Relaxed structures: Sc6Sn2O

Films of Sc6Sn2O with (0001) faces were cut to different thicknesses. Each has the bulk's composition, and bare surfaces. Indices refer to the conventional cell of the ordered crystal (P-3m1). The in-plane lattice was held at the bulk's, and all atoms relaxed.

Sc6Sn2O (P-3m1), relaxed in r2SCAN+D3(BJ)-ATM:
{"group": "P-3m1", "cell": {"a": 6.296, "c": 5.128}, "sites": [["O", "1a", 0, 0, 0], ["Sc", "6i", 0.1673, 0.3346, 0.245], ["Sn", "2d", "1/3", "2/3", 0.7426]]}

The (0001) surface of Sc6Sn2O (P-3m1), 5.1 Å film, relaxed in r2SCAN:
9
Lattice="6.3244 0 0 -3.1622 5.4771 0 0 0 15.6242" pbc="T T F"
Sc 1.532 0.884 6.453
Sc 4.793 0.884 6.453
Sc 3.162 3.708 6.453
Sn 0 3.651 6.623
O 0 0 7.812
Sn 3.162 1.826 9.001
Sc 0 1.769 9.171
Sc -1.63 4.593 9.171
Sc 1.63 4.593 9.171

The (0001) surface of Sc6Sn2O (P-3m1), 5.1 Å film, relaxed in PBEsol:
9
Lattice="6.263 0 0 -3.1315 5.4239 0 0 0 15.6242" pbc="T T F"
Sc 1.514 0.874 6.483
Sc 4.749 0.874 6.483
Sc 3.132 3.675 6.483
Sn 0 3.616 6.636
O 0 0 7.812
Sn 3.132 1.808 8.988
Sc 0 1.749 9.142
Sc -1.617 4.55 9.142
Sc 1.617 4.55 9.142

The (0001) surface of Sc6Sn2O (P-3m1), 5.1 Å film, relaxed in r2SCAN+D3(BJ)-ATM:
9
Lattice="6.2962 0 0 -3.1481 5.4526 0 0 0 15.6242" pbc="T T F"
Sc 1.528 0.882 6.454
Sc 4.769 0.882 6.454
Sc 3.148 3.689 6.454
Sn 0 3.635 6.618
O 0 0 7.812
Sn 3.148 1.818 9.006
Sc 0 1.764 9.171
Sc -1.621 4.571 9.171
Sc 1.621 4.571 9.171

The (0001) surface of Sc6Sn2O (P-3m1), 10.2 Å film, relaxed in r2SCAN:
18
Lattice="6.3244 0 0 -3.1622 5.4771 0 0 0 20.7138" pbc="T T F"
Sc 1.537 0.888 6.422
Sc 4.787 0.888 6.422
Sc 3.162 3.702 6.422
Sn 0 3.651 6.533
O 0 0 7.787
Sc 0 1.819 9.038
Sn 3.162 1.826 9.048
Sc -1.587 4.567 9.038
Sc 1.587 4.567 9.038
Sc 1.576 0.91 11.676
Sc 4.749 0.91 11.676
Sn 0 3.651 11.666
Sc 3.162 3.658 11.676
O 0 0 12.927
Sn 3.162 1.826 14.181
Sc 0 1.775 14.292
Sc -1.625 4.59 14.292
Sc 1.625 4.59 14.292

The (0001) surface of Sc6Sn2O (P-3m1), 10.2 Å film, relaxed in PBEsol:
18
Lattice="6.263 0 0 -3.1315 5.4239 0 0 0 20.7138" pbc="T T F"
Sc 1.523 0.88 6.49
Sc 4.74 0.88 6.49
Sc 3.132 3.665 6.49
Sn 0 3.616 6.563
O 0 0 7.814
Sc 0 1.801 9.057
Sn 3.132 1.808 9.061
Sc -1.572 4.523 9.057
Sc 1.572 4.523 9.057
Sc 1.56 0.9 11.657
Sc 4.703 0.9 11.657
Sn 0 3.616 11.653
Sc 3.132 3.623 11.657
O 0 0 12.9
Sc 0 1.759 14.224
Sn 3.132 1.808 14.151
Sc -1.608 4.544 14.224
Sc 1.608 4.544 14.224

The (0001) surface of Sc6Sn2O (P-3m1), 10.2 Å film, relaxed in r2SCAN+D3(BJ)-ATM:
18
Lattice="6.2962 0 0 -3.1481 5.4526 0 0 0 20.7138" pbc="T T F"
Sc 1.533 0.885 6.433
Sc 4.763 0.885 6.433
Sc 3.148 3.682 6.433
Sn 0 3.635 6.536
O 0 0 7.793
Sc 0 1.814 9.046
Sc -1.577 4.546 9.046
Sc 1.577 4.546 9.046
Sn 3.148 1.818 9.054
Sc 1.571 0.907 11.668
Sc 4.725 0.907 11.668
Sn 0 3.635 11.66
Sc 3.148 3.639 11.668
O 0 0 12.921
Sn 3.148 1.818 14.177
Sc 0 1.771 14.28
Sc -1.615 4.567 14.28
Sc 1.615 4.567 14.28

The (0001) surface of Sc6Sn2O (P-3m1), 15.3 Å film, relaxed in r2SCAN:
27
Lattice="6.3244 0 0 -3.1622 5.4771 0 0 0 25.8034" pbc="T T F"
Sc 1.538 0.888 6.395
Sc 4.786 0.888 6.395
Sc 3.162 3.701 6.395
Sn 0 3.651 6.499
O 0 0 7.761
Sc 0 1.82 9.011
Sn 3.162 1.826 9.03
Sc -1.586 4.567 9.011
Sc 1.586 4.567 9.011
Sc 1.586 0.916 11.645
Sc 4.738 0.916 11.645
Sc 3.162 3.645 11.645
Sn 0 3.651 11.581
O 0 0 12.902
Sc 0 1.832 14.159
Sn 3.162 1.826 14.223
Sc -1.576 4.561 14.159
Sc 1.576 4.561 14.159
Sc 1.576 0.91 16.793
Sc 4.748 0.91 16.793
Sn 0 3.651 16.774
Sc 3.162 3.657 16.793
O 0 0 18.042
Sn 3.162 1.826 19.304
Sc 0 1.776 19.408
Sc -1.624 4.589 19.408
Sc 1.624 4.589 19.408

The (0001) surface of Sc6Sn2O (P-3m1), 15.3 Å film, relaxed in PBEsol:
27
Lattice="6.263 0 0 -3.1315 5.4239 0 0 0 25.8034" pbc="T T F"
Sc 1.524 0.88 6.492
Sc 4.739 0.88 6.492
Sc 3.132 3.664 6.492
Sn 0 3.616 6.561
O 0 0 7.818
Sc 0 1.802 9.058
Sn 3.132 1.808 9.069
Sc -1.571 4.523 9.058
Sc 1.571 4.523 9.058
Sn 0 3.616 11.596
Sc 1.569 0.906 11.66
Sc 4.694 0.906 11.66
Sc 3.132 3.612 11.66
O 0 0 12.902
Sc 0 1.812 14.144
Sc -1.562 4.518 14.144
Sc 1.562 4.518 14.144
Sn 3.132 1.808 14.208
Sc 1.56 0.901 16.746
Sc 4.703 0.901 16.746
Sn 0 3.616 16.735
Sc 3.132 3.622 16.746
O 0 0 17.985
Sn 3.132 1.808 19.242
Sc 0 1.76 19.312
Sc -1.607 4.544 19.312
Sc 1.607 4.544 19.312

The (0001) surface of Sc6Sn2O (P-3m1), 15.3 Å film, relaxed in r2SCAN+D3(BJ)-ATM:
27
Lattice="6.2962 0 0 -3.1481 5.4526 0 0 0 25.8034" pbc="T T F"
Sc 1.535 0.886 6.415
Sc 4.762 0.886 6.415
Sc 3.148 3.681 6.415
Sn 0 3.635 6.513
O 0 0 7.777
Sc 0 1.814 9.028
Sn 3.148 1.818 9.044
Sc -1.577 4.545 9.028
Sc 1.577 4.545 9.028
Sc 1.581 0.913 11.647
Sc 4.715 0.913 11.647
Sn 0 3.635 11.586
Sc 3.148 3.627 11.647
O 0 0 12.902
Sc 0 1.826 14.157
Sn 3.148 1.818 14.217
Sc -1.567 4.54 14.157
Sc 1.567 4.54 14.157
Sc 1.571 0.907 16.775
Sc 4.725 0.907 16.775
Sn 0 3.635 16.76
Sc 3.148 3.638 16.775
O 0 0 18.027
Sn 3.148 1.818 19.29
Sc 0 1.772 19.388
Sc -1.614 4.567 19.388
Sc 1.614 4.567 19.388

The (0001) surface of Sc6Sn2O (P-3m1), 20.4 Å film, relaxed in r2SCAN:
36
Lattice="6.3244 0 0 -3.1622 5.4771 0 0 0 30.8929" pbc="T T F"
Sc 1.538 0.888 6.366
Sc 4.786 0.888 6.366
Sc 3.162 3.701 6.366
Sn 0 3.651 6.469
O 0 0 7.732
Sc 0 1.82 8.981
Sn 3.162 1.826 9.001
Sc -1.586 4.567 8.981
Sc 1.586 4.567 8.981
Sn 0 3.651 11.549
Sc 1.587 0.917 11.616
Sc 4.737 0.917 11.616
Sc 3.162 3.644 11.616
O 0 0 12.876
Sc 0 1.83 14.132
Sc -1.577 4.562 14.132
Sc 1.577 4.562 14.132
Sn 3.162 1.826 14.198
Sn 0 3.651 16.695
Sc 1.585 0.915 16.761
Sc 4.739 0.915 16.761
Sc 3.162 3.647 16.761
O 0 0 18.017
Sc 0 1.833 19.277
Sn 3.162 1.826 19.344
Sc -1.575 4.561 19.277
Sc 1.575 4.561 19.277
Sc 1.576 0.91 21.912
Sc 4.748 0.91 21.912
Sn 0 3.651 21.892
Sc 3.162 3.657 21.912
O 0 0 23.161
Sn 3.162 1.826 24.424
Sc 0 1.776 24.527
Sc -1.624 4.589 24.527
Sc 1.624 4.589 24.527

The (0001) surface of Sc6Sn2O (P-3m1), 20.4 Å film, relaxed in PBEsol:
36
Lattice="6.263 0 0 -3.1315 5.4239 0 0 0 30.8929" pbc="T T F"
Sc 1.524 0.88 6.493
Sc 4.739 0.88 6.493
Sc 3.132 3.664 6.493
Sn 0 3.616 6.562
O 0 0 7.82
Sc 0 1.802 9.059
Sn 3.132 1.808 9.072
Sc -1.571 4.523 9.059
Sc 1.571 4.523 9.059
Sn 0 3.616 11.596
Sc 1.57 0.906 11.662
Sc 4.693 0.906 11.662
Sc 3.132 3.611 11.662
O 0 0 12.906
Sc 0 1.81 14.145
Sc -1.564 4.519 14.145
Sc 1.564 4.519 14.145
Sn 3.132 1.808 14.212
Sc 1.568 0.905 16.748
Sc 4.695 0.905 16.748
Sn 0 3.616 16.681
Sc 3.132 3.614 16.748
O 0 0 17.987
Sc 0 1.813 19.231
Sc -1.562 4.518 19.231
Sc 1.562 4.518 19.231
Sn 3.132 1.808 19.297
Sc 1.56 0.901 21.834
Sc 4.703 0.901 21.834
Sn 0 3.616 21.821
Sc 3.132 3.622 21.834
O 0 0 23.073
Sn 3.132 1.808 24.331
Sc 0 1.76 24.4
Sc -1.608 4.544 24.4
Sc 1.608 4.544 24.4

The (0001) surface of Sc6Sn2O (P-3m1), 20.4 Å film, relaxed in r2SCAN+D3(BJ)-ATM:
36
Lattice="6.2962 0 0 -3.1481 5.4526 0 0 0 30.8929" pbc="T T F"
Sc 1.534 0.886 6.396
Sc 4.762 0.886 6.396
Sc 3.148 3.681 6.396
Sn 0 3.635 6.493
O 0 0 7.758
Sc 0 1.814 9.009
Sn 3.148 1.818 9.026
Sc -1.577 4.546 9.009
Sc 1.577 4.546 9.009
Sc 1.582 0.913 11.628
Sc 4.714 0.913 11.628
Sn 0 3.635 11.565
Sc 3.148 3.626 11.628
O 0 0 12.886
Sc 0 1.824 14.139
Sc -1.569 4.541 14.139
Sc 1.569 4.541 14.139
Sn 3.148 1.818 14.202
Sn 0 3.635 16.691
Sc 1.579 0.912 16.754
Sc 4.717 0.912 16.754
Sc 3.148 3.629 16.754
O 0 0 18.007
Sc 0 1.827 19.265
Sn 3.148 1.818 19.328
Sc -1.566 4.539 19.265
Sc 1.566 4.539 19.265
Sc 1.571 0.907 21.884
Sc 4.725 0.907 21.884
Sn 0 3.635 21.867
Sc 3.148 3.638 21.884
O 0 0 23.135
Sn 3.148 1.818 24.4
Sc 0 1.772 24.497
Sc -1.614 4.567 24.497
Sc 1.614 4.567 24.497
